Trigonal In4P2AsSb from first principles

In4P2AsSb was built from Ga4P2AsSb (P3m1; itself made from GaP by substitution) by replacing Ga by In.

How was it computed?
Our DFT code relaxed the cell in r2SCAN, with our DFT code's soft PAW datasets, plane waves to 500 eV, Gaussian smearing of 0.02 eV. A copy was also relaxed with PBEsol (our DFT code).

Computing times, on virtual CPUs of a shared AMD EPYC server
Method | k-points | One run
r2SCAN (our DFT code) | 7×7×2 | 47 s on 1 CPU
PBEsol (our DFT code) | 7×7×2 | 33 s on 1 CPU
r2SCAN+D3(BJ) (GPAW) | 7×7×2 | not given
M06-2X (VASP) | 4×4×1 | not given
HSE06 (VASP) | 5×5×2 | not given
One run is the wall time to compute the 8-atom cell from scratch, at fixed geometry with those k-points, plus any analysis of its bands, orbitals and charges, which differs between methods. Semilocal runs correct the energies, forces and stresses of HSE06 (VASP) for a coarse k-mesh, and a single run's time leaves them out.

The formation energy's elemental references include orthorhombic P. For the thermal conductivity, force constants were fitted to randomly displaced supercells, with k-meshes of their own, for the phonons' Boltzmann equation with three-phonon, four-phonon and isotope scattering. The crystal is perfect, ordered and at its 0 K volume, and conduction and scattering by electrons are left out. With r2SCAN or PBEsol, half of about 90 measured crystals came within a fifth and nine in ten within a factor of 2, not counting the softest and most anharmonic, for which no value is given. Where a gap was too narrow for Born charges, long-range dipole forces are left out, which in tests changed a value by up to about 10%. A random alloy can conduct several times less than an ordered one, and tens of times less if its masses differ widely. A learned potential lacks long-range dipole forces, and is typically 10 to 25% from DFT.

Where are the atoms?
{"space_group": "P3m1 (No. 156)", "abc_angstrom": [4.313, 4.313, 14.235], "angles": [90, 90, 120], "sites": [["P", "1c", 0.6667, 0.3333, 0.4453], ["P", "1c", 0.6667, 0.3333, 0.9303], ["In", "1c", 0.6667, 0.3333, 0.2656], ["In", "1b", 0.3333, 0.6667, 0.9855], ["In", "1c", 0.6667, 0.3333, 0.7495], ["In", "1b", 0.3333, 0.6667, 0.5004], ["As", "1b", 0.3333, 0.6667, 0.6868], ["Sb", "1b", 0.3333, 0.6667, 0.1845]]}

What does the calculation predict?
Method | Formation energy (eV/atom) | Volume per atom (Å³) | Mean lattice thermal conductivity at 300 K (W/(m K)) | Bulk modulus (GPa)
r2SCAN | −0.298 | 28.67 | 15.1 | n/a
PBEsol | −0.127 | 28.25 | 11.0 | 55

It has no band gap in r2SCAN. M06-2X typically makes a semiconductor's gap 2.3 eV too wide. The hybrid M06-2X in the program VASP disagrees on the band gap, giving 2.25 eV. The machine-learned potential PET-OMat-S disagrees on the mean lattice thermal conductivity at 300 K, giving 7.0 W/(m K).

What is known of its stability?
At 0 K, r2SCAN finds no imaginary vibration at the zone centre.